AlIn3SnO8 (Cm)

This crystal was modelled from In4SnO8 (C2/m; itself made from Ga4GeO8 by substitution) by replacing 25% of the In by Al in an ordered pattern.

How was it computed?
The geometry is from r2SCAN (our DFT code, 500 eV cutoff) under symmetry constraints. Single-point runs followed with the hybrid HSE06 (our DFT code). Values from PBEsol (our DFT code) follow a separate relaxation.

Computing times, on virtual CPUs of a shared AMD EPYC server
Method | k-points | One run
r2SCAN (our DFT code) | 8×8×8 | 4.7 min on 1 CPU
PBEsol (our DFT code) | 8×8×8 | 2.7 min on 1 CPU
r2SCAN (our DFT code, second run) | 8×8×8 | 2.7 min on 1 CPU
r2SCAN0 (our DFT code) | 4×4×4 | 2.8 min on 2 CPUs
HSE06 (our DFT code) | 4×4×4 | 95 s on 2 CPUs
HSE06+BSE (VASP) | 7×7×7 | not given
One run is the wall time to compute the 13-atom cell from scratch, at fixed geometry with those k-points, plus any analysis of its bands, orbitals and charges, which differs between methods. The time of a method with +BSE in its name includes its semilocal bands and screening, but not the run whose gap it borrows.

What does the calculation predict?
Band gap (eV): r2SCAN gives 2.12, HSE06 gives 3.16, PBEsol gives 1.47
Formation energy (eV/atom): r2SCAN gives −2.049, PBEsol gives −1.861
Volume per atom (Å³): r2SCAN gives 13.56, PBEsol gives 13.58
Mean static permittivity: r2SCAN gives 9.6, PBEsol gives 10.4

In r2SCAN the gap is nearly direct; the valence edge is mainly O p; the conduction edge is mainly In s and O s. r2SCAN0 typically makes a semiconductor's gap 0.7 eV too wide. The hybrid r2SCAN0 in our DFT code disagrees on the band gap, giving 4.26 eV. Excitons were added by the Bethe-Salpeter equation (HSE06+BSE, in VASP), on r2SCAN bands moved rigidly to the gap of HSE06. The equation's k-mesh and limited bands can put its refractive index 5% off, or 10% near the absorption edge. HSE06's gap is often 1 to 3 eV too narrow in a wide-gap crystal, and about 1 eV in a thin film, which puts the excitons too low by as much, and an index up to 15% too high. In HSE06+BSE, the mean refractive index at 589 nm is 1.97.

What is known of its stability?
At 0 K, r2SCAN finds no imaginary vibration at the zone centre. Its r2SCAN energy of mixing from In4SnO8 and Al4SnO8 in the C2/m structure is +5 meV/atom.

Where are the atoms?
The crystal is monoclinic (Cm). Its primitive cell in extended XYZ format, in Å:
13
Lattice="0 -3.2575 0 3.6459 1.6288 5.3716 -6.456 1.6288 5.3293" pbc="T T T"
O -0.09 -1.629 4.433
O -2.593 1.629 6.528
O 2.258 0 4.772
O -5.44 0 5.889
O 0.109 0 6.791
O -1.766 0 8.963
O -0.906 0 1.766
O -2.781 0 3.738
Al 0.489 0 5.038
In -3.426 0 5.71
In -1.627 -1.629 2.826
In -0.962 1.629 7.841
Sn 3.521 -1.629 5.283